Crystal record: SrLa2NiO5 (I4/mcm)

The starting structure is that of BaNd2ZnO5 (I4/mcm), with Zn replaced by Ni, Nd replaced by La, and Ba replaced by Sr.

VASP relaxed the atoms and the lattice in PBE+U, with PBE PAW potentials (O, Ni_pv, Sr_sv, La), a 520 eV cutoff, Gaussian smearing of 0.05 eV, U = 6.2 eV on Ni d and 5×5×5 k-points along the computed cell's own vectors. r2SCAN was run once at that geometry, with no U, from the same starting spins. The spins are collinear and spin–orbit coupling is left out, so no moment has an orbital part. An atom's moment is the part within a sphere round it, so the atoms' moments needn't add up to the cell's. In a test, such moments on V to Ni lay typically 0.2 to 0.4 μB from measured ordered moments. In a test, a search of spin orders like the one below ended with antiparallel spins for three in four known antiferromagnets, and with parallel ones for seven in eight ferromagnets.

Computing times, on virtual CPUs of a shared Intel Xeon server
Method | k-points | Work | Runs | Total CPU time
PBE+U (VASP) | 5×5×5 | 1 cell of 18 atoms, relaxed | 3 | 78 min
r2SCAN (VASP) | 5×5×5 | 1 cell of 18 atoms, fixed geometry | 1 | 69 min
A total includes any relaxation, mostly from another method's geometry, and further runs for band edges, spin states, other properties or references, whose cells and meshes can differ.

A machine-learned potential finds that the relaxed structure, once disturbed, distorts and gains about 6 meV per atom or more. The PBE+U formation energy is against the pure elements, each relaxed by the same method but with no U on Ni. It includes the fitted corrections of Wang et al. (2021) that the Materials Project uses: −0.687 eV for each O and −2.541 eV for each Ni. In a test on known compounds, such values lay typically 0.05 eV per atom from measured enthalpies, and over 0.18 in one case of ten. It doesn't show whether the crystal is stable against other compounds.

Net spin moment of the 18-atom cell: PBE+U gives 4.00 μB, r2SCAN gives 4.00 μB
Formation energy: PBE+U gives −3.013 eV/atom
Volume: PBE+U gives 15.08 Å³ per atom

In PBE+U the state given has parallel spins, and a gap at the computed k-points. Its spins started with sizes of 3 μB on Ni. The crystal was first relaxed from a start with parallel spins, and one other pattern of signs was then tried at that geometry. The first state is the one given. The other had antiparallel spins that cancel, and lay within 1 meV per atom of Ni of it, above or below. So small a difference leaves the true order open. The relaxation kept the symmetry of the atoms and their starting spins. Any distortions of under 0.02 Å were then averaged out.

The crystal is tetragonal (I4/mcm). Its 18-atom cell in JSON:
{"lattice_angstrom": [[-3.417, 3.417, 5.8139], [3.417, -3.417, 5.8139], [3.417, 3.417, -5.8139]], "species": ["O", "O", "O", "O", "O", "O", "O", "O", "O", "O", "Ni", "Ni", "Sr", "Sr", "La", "La", "La", "La"], "fractional": [[0.7788, 0.2788, 0.7897], [0.5109, 0.0109, 0.7897], [0.2212, 0.7212, 0.2103], [0.7212, 0.5109, 0.5], [0.0109, 0.2212, 0.5], [0.2788, 0.4891, 0.5], [0.9891, 0.7788, 0.5], [0.4891, 0.9891, 0.2103], [0.5, 0.5, 0.0], [0.0, 0.0, 0.0], [0.75, 0.25, 0.5], [0.25, 0.75, 0.5], [0.25, 0.25, 0.0], [0.75, 0.75, 0.0], [0.3256, 0.1744, 0.5], [0.1744, 0.6744, 0.8488], [0.8256, 0.3256, 0.1512], [0.6744, 0.8256, 0.5]]}

Spin moments in μB, in the same order of atoms:
PBE+U: 0.05 0.05 0.05 0.05 0.05 0.05 0.05 0.05 0.01 0.01 1.71 1.71 0.00 0.00 0.01 0.01 0.01 0.01
r2SCAN: 0.10 0.10 0.10 0.10 0.10 0.10 0.10 0.10 0.01 0.01 1.54 1.54 0.00 0.00 0.01 0.01 0.01 0.01